Relaxed structures: PbSnSSe

One point defect at a time was put into PbSnSSe: S vacancy (next to 6 Pb); Sn vacancy (next to 6 Se); S interstitial. The perfect cell has 32 atoms. Its lattice was held, and the atoms relaxed.

PbSnSSe (R3m), relaxed in PBEsol:
{"group": "R3m", "cell": {"a": 4.188, "c": 41.06}, "sites": [["Pb", "3a", 0, 0, 0.748], ["Pb", "3a", 0, 0, 0.999], ["S", "3a", 0, 0, 0.3731], ["S", "3a", 0, 0, 0.6237], ["Se", "3a", 0, 0, 0.1259], ["Se", "3a", 0, 0, 0.8765], ["Sn", "3a", 0, 0, 0.2523], ["Sn", "3a", 0, 0, 0.5014]]}

A neutral S vacancy (next to 6 Pb) in PbSnSSe (R3m), 32-atom cell, relaxed in PBEsol:
{"group": "R3m", "cell": {"a": 8.375, "c": 41.06}, "sites": [["Pb", "3a", 0, 0, 0.5007], ["Pb", "3a", 0, 0, 0.7521], ["Pb", "9b", 0.0086, 0.5043, 0.7532], ["Pb", "9b", 0.1703, 0.3406, 0.8332], ["S", "3a", 0, 0, 0.8736], ["S", "9b", 0.0011, 0.5006, 0.8761], ["S", "9b", 0.1668, 0.3336, 0.4602], ["Se", "3a", 0, 0, 0.3768], ["Se", "3a", 0, 0, 0.6236], ["Se", "9b", 0.0001, 0.5001, 0.6235], ["Se", "9b", 0.1672, 0.3344, 0.7077], ["Sn", "3a", 0, 0, 0.2476], ["Sn", "3a", 0, 0, 0.9986], ["Sn", "9b", 0.0019, 0.501, 0.9992], ["Sn", "9b", 0.1671, 0.3341, 0.5804]]}

A neutral Sn vacancy (next to 6 Se) in PbSnSSe (R3m), 32-atom cell, relaxed in PBEsol:
{"group": "R3m", "cell": {"a": 8.375, "c": 41.06}, "sites": [["Pb", "3a", 0, 0, 0.5016], ["Pb", "3a", 0, 0, 0.7491], ["Pb", "9b", 0.0016, 0.5008, 0.7514], ["Pb", "9b", 0.1672, 0.3345, 0.8348], ["S", "3a", 0, 0, 0.1261], ["S", "3a", 0, 0, 0.8765], ["S", "9b", 0.0044, 0.5022, 0.8758], ["S", "9b", 0.0086, 0.5043, 0.1263], ["Se", "3a", 0, 0, 0.3733], ["Se", "3a", 0, 0, 0.6235], ["Se", "9b", 0.0042, 0.5021, 0.3728], ["Se", "9b", 0.1683, 0.3365, 0.9561], ["Sn", "3a", 0, 0, 0.2504], ["Sn", "9b", 0.1685, 0.3371, 0.3331], ["Sn", "9b", 0.1695, 0.3389, 0.5832]]}

A neutral S interstitial in PbSnSSe (R3m), 32-atom cell, relaxed in PBEsol:
33
Lattice="-4.1877 7.2533 0 -4.1877 -7.2533 0 4.1877 -2.4178 13.6867" pbc="T T T"
Pb -2.093 -3.627 0.072
Pb -6.281 -3.429 0.205
Pb -8.204 -0.099 0.204
Pb -4.359 -0.099 0.205
S -4.169 -4.826 1.802
S -2.093 -1.23 1.802
S -4.206 2.428 1.802
S -6.283 -1.208 2.075
Sn -2.094 1.209 3.343
Sn -2.094 -6.011 3.393
Sn -4.159 -2.434 3.394
Sn -0.03 -2.434 3.393
Se -2.095 -3.626 5.066
Se -4.187 0 5.067
Se 0 0 5.067
Se -2.093 3.627 5.067
Sn -4.149 -4.813 6.724
Sn -0.04 -4.813 6.724
Sn -2.094 -1.254 6.724
Sn -6.281 -1.209 6.78
Se -2.095 1.209 8.186
Se -2.093 -6.03 8.484
Se -4.175 -2.425 8.485
Se -0.012 -2.426 8.484
Pb -3.998 0.11 10.193
Pb -0.191 0.11 10.193
Pb -2.094 3.407 10.193
Pb -2.093 -3.627 10.344
S 2.093 -1.208 10.984
S -0.007 -4.832 12.061
S -2.092 -1.217 12.061
S 0.007 2.42 12.061
S 2.094 -1.209 13.025
